Relaxed structures: Zr3CoNi2Al3

The outermost plane of Ni on both faces of a (10-10) film of Zr3CoNi2Al3 was replaced by Fe, Pd or Pt. The film has 18 atoms in its cell. They relaxed, at the in-plane lattice that an earlier step gave it.

A (10-10) film of Zr3CoNi2Al3, about 12 Å thick (on the ordered crystal's own axes), relaxed in PBEsol:
18
Lattice="6.7785 0 0 0 3.5048 0 0 0 23.6664" pbc="T T F"
Zr 2.02 0 6.713
Ni 0.086 1.752 7.097
Al 4.334 1.752 7.339
Co 3.327 0 8.816
Zr 6.135 0 8.865
Al 1.691 1.752 8.993
Al 4.192 1.752 10.326
Ni 6.748 1.752 10.86
Zr 1.971 0 11.334
Zr 5.36 0 12.332
Ni 3.359 1.752 12.807
Al 0.803 1.752 13.34
Al 5.08 1.752 14.674
Zr 2.746 0 14.801
Co 6.716 0 14.85
Al 0.945 1.752 16.327
Ni 3.476 1.752 16.57
Zr 5.409 0 16.953

A (10-10) film of Zr3CoNi2Al3, about 12 Å thick (on the ordered crystal's own axes), with Fe for the outermost Ni, spin-polarized, relaxed in PBEsol:
18
Lattice="6.7785 0 0 0 3.5048 0 0 0 23.2398" pbc="T T F"
Zr 1.843 0 6.489
Fe 0.09 1.752 6.856
Al 4.294 1.752 7.177
Co 3.35 0 8.644
Zr 6.197 0 8.603
Al 1.693 1.752 8.759
Al 4.245 1.752 10.114
Ni 0.007 1.752 10.666
Zr 2.005 0 11.107
Zr 5.394 0 12.133
Ni 3.396 1.752 12.574
Al 0.856 1.752 13.126
Al 5.082 1.752 14.48
Zr 2.808 0 14.637
Co 6.74 0 14.596
Al 0.904 1.752 16.063
Fe 3.48 1.752 16.384
Zr 5.232 0 16.751

A (10-10) film of Zr3CoNi2Al3, about 12 Å thick (on the ordered crystal's own axes), with Pd for the outermost Ni, relaxed in PBEsol:
18
Lattice="6.7785 0 0 0 3.5048 0 0 0 23.2398" pbc="T T F"
Zr 2.164 0 6.454
Pd 0.066 1.752 6.686
Al 4.315 1.752 7.134
Co 3.322 0 8.614
Zr 6.101 0 8.693
Al 1.685 1.752 8.753
Al 4.171 1.752 10.131
Ni 6.728 1.752 10.624
Zr 1.951 0 11.108
Zr 5.34 0 12.132
Ni 3.338 1.752 12.615
Al 0.782 1.752 13.109
Zr 2.712 0 14.546
Al 5.074 1.752 14.486
Co 6.711 0 14.626
Al 0.926 1.752 16.105
Pd 3.455 1.752 16.554
Zr 5.554 0 16.786

A (10-10) film of Zr3CoNi2Al3, about 12 Å thick (on the ordered crystal's own axes), with Pt for the outermost Ni, relaxed in PBEsol:
18
Lattice="6.7785 0 0 0 3.5048 0 0 0 23.2398" pbc="T T F"
Zr 2.11 0 6.432
Pt 0.069 1.752 6.74
Al 4.309 1.752 7.1
Co 3.338 0 8.602
Zr 6.105 0 8.681
Al 1.71 1.752 8.764
Al 4.174 1.752 10.128
Ni 6.734 1.752 10.63
Zr 1.954 0 11.108
Zr 5.344 0 12.132
Ni 3.345 1.752 12.61
Al 0.785 1.752 13.112
Al 5.099 1.752 14.476
Zr 2.716 0 14.559
Co 6.728 0 14.638
Al 0.92 1.752 16.14
Pt 3.458 1.752 16.5
Zr 5.499 0 16.808
